Relaxed structures: InGaSbAs

In InGaSbAs, every Ga atom was replaced by B or Al. Each began in the structure of InGaSbAs, and the atoms and the lattice relaxed within its symmetry.

InBSbAs (Pmm2), relaxed in r2SCAN (VASP):
{"group": "Pmm2", "cell": {"a": 3.897, "b": 3.967, "c": 17.94}, "sites": [["As", "1b", 0, 0.5, 0.0549], ["As", "1b", 0, 0.5, 0.7447], ["As", "1c", 0.5, 0, 0.9343], ["B", "1d", 0.5, 0.5, 0.3276], ["B", "1d", 0.5, 0.5, 0.6826], ["B", "1d", 0.5, 0.5, 0.9937], ["In", "1a", 0, 0, 0.1476], ["In", "1a", 0, 0, 0.5051], ["In", "1a", 0, 0, 0.839], ["Sb", "1b", 0, 0.5, 0.3993], ["Sb", "1c", 0.5, 0, 0.2579], ["Sb", "1c", 0.5, 0, 0.6131]]}

InBSbAs (Pmm2), relaxed in PBEsol (VASP):
{"group": "Pmm2", "cell": {"a": 3.763, "b": 3.987, "c": 18.109}, "sites": [["As", "1b", 0, 0.5, 0.0533], ["As", "1b", 0, 0.5, 0.7462], ["As", "1c", 0.5, 0, 0.9367], ["B", "1d", 0.5, 0.5, 0.3263], ["B", "1d", 0.5, 0.5, 0.6845], ["B", "1d", 0.5, 0.5, 0.9922], ["In", "1a", 0, 0, 0.1447], ["In", "1a", 0, 0, 0.5029], ["In", "1a", 0, 0, 0.8392], ["Sb", "1b", 0, 0.5, 0.398], ["Sb", "1c", 0.5, 0, 0.2595], ["Sb", "1c", 0.5, 0, 0.6168]]}

InAlSbAs (Pmm2), relaxed in r2SCAN (VASP):
{"group": "Pmm2", "cell": {"a": 4.324, "b": 4.34, "c": 18.358}, "sites": [["Al", "1d", 0.5, 0.5, 0.3268], ["Al", "1d", 0.5, 0.5, 0.6856], ["Al", "1d", 0.5, 0.5, 0.9936], ["As", "1b", 0, 0.5, 0.0634], ["As", "1b", 0, 0.5, 0.7564], ["As", "1c", 0.5, 0, 0.9242], ["In", "1a", 0, 0, 0.147], ["In", "1a", 0, 0, 0.5065], ["In", "1a", 0, 0, 0.8403], ["Sb", "1b", 0, 0.5, 0.4111], ["Sb", "1c", 0.5, 0, 0.2431], ["Sb", "1c", 0.5, 0, 0.6021]]}

InAlSbAs (Pmm2), relaxed in PBEsol (VASP):
{"group": "Pmm2", "cell": {"a": 4.317, "b": 4.331, "c": 18.275}, "sites": [["Al", "1d", 0.5, 0.5, 0.3268], ["Al", "1d", 0.5, 0.5, 0.6855], ["Al", "1d", 0.5, 0.5, 0.9936], ["As", "1b", 0, 0.5, 0.0637], ["As", "1b", 0, 0.5, 0.7565], ["As", "1c", 0.5, 0, 0.924], ["In", "1a", 0, 0, 0.1471], ["In", "1a", 0, 0, 0.5065], ["In", "1a", 0, 0, 0.8402], ["Sb", "1b", 0, 0.5, 0.4113], ["Sb", "1c", 0.5, 0, 0.2429], ["Sb", "1c", 0.5, 0, 0.6018]]}

InAlSbAs (Pmm2), held on the lattice of InGaSbAs, relaxed in r2SCAN (VASP):
{"group": "Pmm2", "cell": {"a": 4.319, "b": 4.333, "c": 18.4}, "sites": [["Al", "1d", 0.5, 0.5, 0.3269], ["Al", "1d", 0.5, 0.5, 0.6855], ["Al", "1d", 0.5, 0.5, 0.9936], ["As", "1b", 0, 0.5, 0.0635], ["As", "1b", 0, 0.5, 0.7563], ["As", "1c", 0.5, 0, 0.9241], ["In", "1a", 0, 0, 0.1472], ["In", "1a", 0, 0, 0.5065], ["In", "1a", 0, 0, 0.8402], ["Sb", "1b", 0, 0.5, 0.411], ["Sb", "1c", 0.5, 0, 0.2432], ["Sb", "1c", 0.5, 0, 0.602]]}

InAlSbAs (Pmm2), held on the lattice of InGaSbAs, relaxed in PBEsol (VASP):
{"group": "Pmm2", "cell": {"a": 4.307, "b": 4.32, "c": 18.305}, "sites": [["Al", "1d", 0.5, 0.5, 0.3269], ["Al", "1d", 0.5, 0.5, 0.6854], ["Al", "1d", 0.5, 0.5, 0.9937], ["As", "1b", 0, 0.5, 0.0638], ["As", "1b", 0, 0.5, 0.7564], ["As", "1c", 0.5, 0, 0.924], ["In", "1a", 0, 0, 0.1472], ["In", "1a", 0, 0, 0.5065], ["In", "1a", 0, 0, 0.8402], ["Sb", "1b", 0, 0.5, 0.4113], ["Sb", "1c", 0.5, 0, 0.243], ["Sb", "1c", 0.5, 0, 0.6017]]}
